Relaxed structures: Ca2CrPO7

One point defect at a time was put into Ca2CrPO7: O vacancy (site 2 of 5); F interstitial. The perfect cell has 33 atoms. Its lattice was held, and the atoms relaxed.

A neutral O vacancy (site 2 of 5) in Ca2CrPO7 (Cm), 33-atom cell, spin-polarized, relaxed in r2SCAN:
32
Lattice="6.1398 0 4.6727 4.4385 4.5784 -4.7102 -4.4385 4.5784 4.7102" pbc="T T T"
O 5.335 4.578 -3.338
P 6.184 4.578 -2.045
O 2.878 4.578 -1.331
O 5.861 3.317 -1.2
O 5.861 5.839 -1.2
Ca 3.528 2.817 -0.06
Ca 3.528 6.34 -0.06
O 1.435 3.235 0.981
O 8.486 3.222 1.031
O 1.435 5.922 0.981
O 8.486 5.934 1.031
O 4.138 4.578 1.448
Cr 1.092 4.578 1.922
Cr 8.134 4.578 1.945
O -0.664 4.578 2.251
O 6.424 4.578 2.417
P -2.16 4.578 2.756
P 4.879 4.578 2.787
O 1.817 4.578 3.408
O -2.382 3.305 3.578
O 4.626 3.312 3.611
O 4.626 5.845 3.611
O -2.382 5.852 3.578
Ca 6.124 1.766 4.663
Ca 6.124 7.391 4.663
Ca 2.56 2.819 4.752
Ca 2.56 6.338 4.752
O 0.288 3.242 5.788
O 0.288 5.915 5.788
O 3.112 4.578 6.173
Cr -0.114 4.578 6.729
O 0.633 4.578 8.196

A neutral O vacancy (site 2 of 5) in Ca2CrPO7 (Cm), 33-atom cell, spin-polarized, relaxed in PBEsol:
32
Lattice="6.1177 0 4.6393 4.437 4.5724 -4.6957 -4.437 4.5724 4.6957" pbc="T T T"
O 5.321 4.572 -3.336
P 6.179 4.572 -2.039
O 2.885 4.572 -1.334
O 5.853 3.305 -1.189
O 5.853 5.84 -1.189
Ca 3.512 2.826 -0.076
Ca 3.512 6.318 -0.076
O 1.438 3.222 0.975
O 8.481 3.203 1.01
O 1.438 5.923 0.975
O 8.481 5.942 1.01
O 4.114 4.572 1.419
Cr 1.082 4.572 1.904
Cr 8.115 4.572 1.898
O -0.669 4.572 2.234
O 6.416 4.572 2.381
P -2.167 4.572 2.748
P 4.868 4.572 2.759
O 1.818 4.572 3.401
O -2.387 3.291 3.574
O 4.623 3.298 3.588
O 4.623 5.847 3.588
O -2.387 5.853 3.574
Ca 6.113 1.759 4.637
Ca 6.113 7.386 4.637
Ca 2.572 2.823 4.7
Ca 2.572 6.322 4.7
O 0.236 3.233 5.79
O 0.236 5.911 5.79
O 3.07 4.572 6.129
Cr -0.16 4.572 6.702
O 0.614 4.572 8.158

A neutral F interstitial in Ca2CrPO7 (Cm), 33-atom cell, spin-polarized, relaxed in r2SCAN:
34
Lattice="6.1398 0 4.6727 4.4385 4.5784 -4.7102 -4.4385 4.5784 4.7102" pbc="T T T"
O 5.087 4.596 -3.144
P 6.08 4.352 -2.007
O 2.846 4.78 -1.188
O 1.862 1.454 -1
O 5.532 3.316 -1.01
Ca 3.474 2.88 0.063
Ca -0.037 7.429 0.07
Ca -0.073 1.83 0.213
Ca 3.437 6.648 0.256
O 1.371 3.369 1.071
O 1.303 5.932 1.113
O 8.419 3.405 1.228
O 8.394 6.078 1.222
O 5.257 7.667 1.374
O 4.197 4.669 1.531
O 2.932 8.233 2.023
Cr 0.953 4.607 2.093
Cr 8.098 4.75 2.118
O -0.759 5.032 2.418
O 6.444 4.747 2.597
P 4.86 4.677 2.899
P -2.261 4.78 2.865
O 2.22 0.986 3.374
F 0.33 2.874 3.392
O 1.952 4.831 3.387
O 4.666 3.379 3.677
O -2.452 3.505 3.688
O 4.588 5.919 3.743
Ca 2.472 2.873 4.546
Ca 2.54 6.456 4.832
O 0.28 5.767 5.752
O 3.084 4.742 6.238
Cr 0.145 4.464 6.774
O 0.737 4.637 8.307

A neutral F interstitial in Ca2CrPO7 (Cm), 33-atom cell, spin-polarized, relaxed in PBEsol:
34
Lattice="6.1177 0 4.6393 4.437 4.5724 -4.6957 -4.437 4.5724 4.6957" pbc="T T T"
O 5.067 4.593 -3.148
P 6.072 4.348 -2.014
O 2.842 4.77 -1.162
O 1.861 1.454 -0.977
O 5.531 3.315 -1
Ca 3.462 2.9 0.056
Ca -0.06 7.433 0.077
Ca -0.084 1.838 0.214
Ca 3.417 6.62 0.229
O 1.365 3.363 1.083
O 1.278 5.931 1.116
O 8.415 3.385 1.179
O 8.388 6.083 1.176
O 4.158 4.675 1.502
O 2.92 8.199 1.983
Cr 0.943 4.611 2.09
Cr 8.091 4.741 2.08
O -0.757 4.999 2.434
O 6.421 4.738 2.548
P 4.848 4.676 2.868
P -2.275 4.765 2.874
O 2.255 0.992 3.324
F 0.341 2.853 3.41
O 1.949 4.823 3.38
O 4.643 3.372 3.652
O -2.473 3.482 3.694
O 4.572 5.926 3.72
Ca 2.479 2.858 4.517
Ca 2.546 6.454 4.814
O 0.258 5.762 5.728
O 0.815 3.101 6.052
O 3.06 4.732 6.199
Cr 0.115 4.449 6.729
O 0.725 4.646 8.251
